Relaxed structures: ScInN2

In ScInN2, every Sc atom was replaced by Al or Y. Each began in the structure of ScInN2, and the atoms and the lattice relaxed within its symmetry.

AlInN2 (P3m1), relaxed in RPBE (GPAW):
{"group": "P3m1", "cell": {"a": 3.361, "c": 5.53}, "sites": [["Al", "1b", "1/3", "2/3", 0.9944], ["In", "1a", 0, 0, 0.4951], ["N", "1a", 0, 0, 0.0947], ["N", "1b", "1/3", "2/3", 0.6522]]}

AlInN2 (P3m1), relaxed in PBEsol (CP2K):
{"group": "P3m1", "cell": {"a": 3.326, "c": 5.486}, "sites": [["Al", "1b", "1/3", "2/3", 0.9948], ["In", "1a", 0, 0, 0.4939], ["N", "1a", 0, 0, 0.0945], ["N", "1b", "1/3", "2/3", 0.6532]]}

YInN2 (P3m1), relaxed in PBE (VASP):
{"group": "P3m1", "cell": {"a": 3.733, "c": 5.684}, "sites": [["In", "1a", 0, 0, 0.5009], ["N", "1a", 0, 0, 0.1162], ["N", "1b", "1/3", "2/3", 0.6068], ["Y", "1b", "1/3", "2/3", 0.0125]]}

YInN2 (P3m1), relaxed in RPBE (GPAW):
{"group": "P3m1", "cell": {"a": 3.749, "c": 5.736}, "sites": [["In", "1a", 0, 0, 0.4997], ["N", "1a", 0, 0, 0.1165], ["N", "1b", "1/3", "2/3", 0.608], ["Y", "1b", "1/3", "2/3", 0.0121]]}

YInN2 (P3m1), relaxed in r2SCAN (VASP):
{"group": "P3m1", "cell": {"a": 3.727, "c": 5.591}, "sites": [["In", "1a", 0, 0, 0.5034], ["N", "1a", 0, 0, 0.1158], ["N", "1b", "1/3", "2/3", 0.6021], ["Y", "1b", "1/3", "2/3", 0.0151]]}

YInN2 (P3m1), relaxed in PBEsol (CP2K):
{"group": "P3m1", "cell": {"a": 3.73, "c": 5.574}, "sites": [["In", "1a", 0, 0, 0.5043], ["N", "1a", 0, 0, 0.1137], ["N", "1b", "1/3", "2/3", 0.603], ["Y", "1b", "1/3", "2/3", 0.0154]]}

YInN2 (P3m1), held on the lattice of ScInN2, relaxed in PBE (VASP):
{"group": "P3m1", "cell": {"a": 3.565, "c": 5.558}, "sites": [["In", "1a", 0, 0, 0.5017], ["N", "1a", 0, 0, 0.1206], ["N", "1b", "1/3", "2/3", 0.6063], ["Y", "1b", "1/3", "2/3", 0.0079]]}

YInN2 (P3m1), held on the lattice of ScInN2, relaxed in RPBE (GPAW):
{"group": "P3m1", "cell": {"a": 3.582, "c": 5.599}, "sites": [["In", "1a", 0, 0, 0.5007], ["N", "1a", 0, 0, 0.1205], ["N", "1b", "1/3", "2/3", 0.6073], ["Y", "1b", "1/3", "2/3", 0.0079]]}

YInN2 (P3m1), held on the lattice of ScInN2, relaxed in r2SCAN (VASP):
{"group": "P3m1", "cell": {"a": 3.553, "c": 5.492}, "sites": [["In", "1a", 0, 0, 0.5035], ["N", "1a", 0, 0, 0.1208], ["N", "1b", "1/3", "2/3", 0.6029], ["Y", "1b", "1/3", "2/3", 0.0092]]}

YInN2 (P3m1), held on the lattice of ScInN2, relaxed in PBEsol (CP2K):
{"group": "P3m1", "cell": {"a": 3.545, "c": 5.492}, "sites": [["In", "1a", 0, 0, 0.5034], ["N", "1a", 0, 0, 0.1197], ["N", "1b", "1/3", "2/3", 0.6046], ["Y", "1b", "1/3", "2/3", 0.0087]]}
